Relaxed structures: MnPt3

Films of MnPt3 with (111) faces were cut to different thicknesses. Each has the bulk's composition, and bare surfaces. The in-plane lattice was held at the bulk's, and all atoms relaxed.

The (111) surface of MnPt3 (Pm-3m), 4.5 Å film, spin-polarized, relaxed in PBE (CP2K):
8
Lattice="5.5599 0 0 -2.7799 4.815 0 0 0 15.2338" pbc="T T F"
Pt 1.416 0.817 6.496
Pt 4.144 0.817 6.496
Mn 0 3.21 6.463
Pt 2.78 3.18 6.496
Pt 0 1.635 8.738
Pt -1.364 3.998 8.738
Pt 1.364 3.998 8.738
Mn 2.78 1.605 8.771

The (111) surface of MnPt3 (Pm-3m), 6.7 Å film, spin-polarized, relaxed in PBE (CP2K):
12
Lattice="5.5599 0 0 -2.7799 4.815 0 0 0 17.4676" pbc="T T F"
Mn 0 3.21 6.41
Pt 1.411 0.815 6.478
Pt 4.149 0.815 6.478
Pt 2.78 3.186 6.478
Pt 0 1.605 8.734
Mn 2.78 1.605 8.734
Pt -1.39 4.012 8.734
Pt 1.39 4.012 8.734
Pt 2.78 0.024 10.99
Pt 1.411 2.395 10.99
Pt 4.149 2.395 10.99
Mn 0 0 11.057

The (111) surface of MnPt3 (Pm-3m), 8.9 Å film, spin-polarized, relaxed in PBE (CP2K):
16
Lattice="5.5599 0 0 -2.7799 4.815 0 0 0 19.7014" pbc="T T F"
Mn 0 3.21 6.409
Pt 1.403 0.81 6.468
Pt 4.157 0.81 6.468
Pt 2.78 3.195 6.468
Pt 0 1.607 8.729
Mn 2.78 1.605 8.682
Pt -1.388 4.011 8.729
Pt 1.388 4.011 8.729
Mn 0 0 11.02
Pt -1.388 2.409 10.972
Pt 1.388 2.409 10.972
Pt 0 4.813 10.972
Pt 1.377 0.795 13.233
Pt 4.183 0.795 13.233
Pt 2.78 3.225 13.233
Mn 0 3.21 13.292
